Relaxed structures: CuGaAsCl

In CuGaAsCl, every Ga atom was replaced by Al, Sc or In. Each began in the structure of CuGaAsCl, and the atoms and the lattice relaxed within its symmetry.

CuInAsCl (R3m), held on the lattice of CuGaAsCl, relaxed in PBE+D3(BJ) (VASP):
{"group": "R3m", "cell": {"a": 4.048, "c": 19.705}, "sites": [["As", "3a", 0, 0, 0.8517], ["Cl", "3a", 0, 0, 0.3865], ["Cu", "3a", 0, 0, 0.5301], ["In", "3a", 0, 0, 0.9817]]}
